Relaxed structures: MnNiO3

Biaxial strain was applied to MnNiO3 in the (0001) plane. Positive strain is tensile. The atoms and the rest of the lattice relaxed, so that the only stress is the imposed one.

MnNiO3 (R-3), spin-polarized, relaxed in HSE06:
{"group": "R-3", "cell": {"a": 4.884, "c": 13.617}, "sites": [["Mn", "6c", 0, 0, 0.3428], ["Ni", "6c", 0, 0, 0.1442], ["O", "18f", 0.018, 0.3716, 0.9228]]}

MnNiO3 (R-3), -1% biaxial strain in the (0001) plane, spin-polarized, relaxed in HSE06:
{"group": "R-3", "cell": {"a": 4.835, "c": 13.731}, "sites": [["Mn", "6c", 0, 0, 0.3427], ["Ni", "6c", 0, 0, 0.1452], ["O", "18f", 0.0173, 0.3705, 0.9229]]}

MnNiO3 (R-3), -1% biaxial strain in the (0001) plane, spin-polarized, relaxed in PBEsol:
{"group": "R-3", "cell": {"a": 4.787, "c": 13.473}, "sites": [["Mn", "6c", 0, 0, 0.3463], ["Ni", "6c", 0, 0, 0.1475], ["O", "18f", 0.0128, 0.3139, 0.2539]]}

MnNiO3 (R-3), -1% biaxial strain in the (0001) plane, spin-polarized, relaxed in r2SCAN:
{"group": "R-3", "cell": {"a": 4.832, "c": 13.638}, "sites": [["Mn", "6c", 0, 0, 0.3442], ["Ni", "6c", 0, 0, 0.146], ["O", "18f", 0.0167, 0.7013, 0.2549]]}

MnNiO3 (R-3), -2% biaxial strain in the (0001) plane, spin-polarized, relaxed in HSE06:
{"group": "R-3", "cell": {"a": 4.786, "c": 13.846}, "sites": [["Mn", "6c", 0, 0, 0.3425], ["Ni", "6c", 0, 0, 0.1463], ["O", "18f", 0.0166, 0.3693, 0.923]]}

MnNiO3 (R-3), -2% biaxial strain in the (0001) plane, spin-polarized, relaxed in PBEsol:
{"group": "R-3", "cell": {"a": 4.739, "c": 13.605}, "sites": [["Mn", "6c", 0, 0, 0.3461], ["Ni", "6c", 0, 0, 0.1484], ["O", "18f", 0.0122, 0.6978, 0.254]]}

MnNiO3 (R-3), -2% biaxial strain in the (0001) plane, spin-polarized, relaxed in r2SCAN:
{"group": "R-3", "cell": {"a": 4.783, "c": 13.759}, "sites": [["Mn", "6c", 0, 0, 0.344], ["Ni", "6c", 0, 0, 0.147], ["O", "18f", 0.0162, 0.7002, 0.255]]}

MnNiO3 (R-3), -3% biaxial strain in the (0001) plane, spin-polarized, relaxed in HSE06:
{"group": "R-3", "cell": {"a": 4.737, "c": 13.964}, "sites": [["Mn", "6c", 0, 0, 0.3423], ["Ni", "6c", 0, 0, 0.1473], ["O", "18f", 0.0159, 0.6478, 0.923]]}

MnNiO3 (R-3), -3% biaxial strain in the (0001) plane, spin-polarized, relaxed in PBEsol:
{"group": "R-3", "cell": {"a": 4.69, "c": 13.738}, "sites": [["Mn", "6c", 0, 0, 0.3458], ["Ni", "6c", 0, 0, 0.1494], ["O", "18f", 0.0115, 0.6967, 0.254]]}

MnNiO3 (R-3), -3% biaxial strain in the (0001) plane, spin-polarized, relaxed in r2SCAN:
{"group": "R-3", "cell": {"a": 4.734, "c": 13.883}, "sites": [["Mn", "6c", 0, 0, 0.3438], ["Ni", "6c", 0, 0, 0.1481], ["O", "18f", 0.0156, 0.699, 0.2551]]}

MnNiO3 (R-3), -3% biaxial strain in the (0001) plane, other dimensions held, spin-polarized, relaxed in HSE06:
{"group": "R-3", "cell": {"a": 4.737, "c": 13.618}, "sites": [["Mn", "6c", 0, 0, 0.3431], ["Ni", "6c", 0, 0, 0.1467], ["O", "18f", 0.0163, 0.6482, 0.9223]]}

MnNiO3 (R-3), -3% biaxial strain in the (0001) plane, other dimensions held, spin-polarized, relaxed in PBEsol:
{"group": "R-3", "cell": {"a": 4.69, "c": 13.344}, "sites": [["Mn", "6c", 0, 0, 0.3467], ["Ni", "6c", 0, 0, 0.1489], ["O", "18f", 0.0109, 0.6965, 0.2533]]}

MnNiO3 (R-3), -3% biaxial strain in the (0001) plane, other dimensions held, spin-polarized, relaxed in r2SCAN:
{"group": "R-3", "cell": {"a": 4.734, "c": 13.518}, "sites": [["Mn", "6c", 0, 0, 0.3445], ["Ni", "6c", 0, 0, 0.1475], ["O", "18f", 0.015, 0.6989, 0.2543]]}
